Relaxed structures: PbS

One point defect at a time was put into PbS: S vacancy; Pb-on-S antisite. The perfect cell has 54 atoms. Its lattice was held, and the atoms relaxed.

A neutral S vacancy in PbS (Fm-3m), 54-atom cell, relaxed in PBEsol:
{"group": "Fm-3m", "cell": {"a": 17.708}, "sites": [["Pb", "4a", 0, 0, 0], ["Pb", "24e", 0, 0, 0.337], ["Pb", "32f", 0.1667, 0.1667, 0.3333], ["Pb", "48h", 0, 0.167, 0.167], ["S", "24e", 0, 0, 0.1686], ["S", "32f", 0.1666, 0.1666, 0.1666], ["S", "48i", 0, 0.1661, 0.3339]]}

A neutral Pb-on-S antisite in PbS (Fm-3m), 54-atom cell, spin-polarized, relaxed in PBEsol:
{"group": "Fm-3m", "cell": {"a": 17.708}, "sites": [["Pb", "4a", 0, 0, 0], ["Pb", "4b", 0, 0, 0.5], ["Pb", "24e", 0, 0, 0.3268], ["Pb", "32f", 0.1667, 0.1667, 0.3333], ["Pb", "48h", 0, 0.167, 0.167], ["S", "24e", 0, 0, 0.1641], ["S", "32f", 0.1668, 0.1668, 0.1668], ["S", "48i", 0, 0.1678, 0.3322]]}
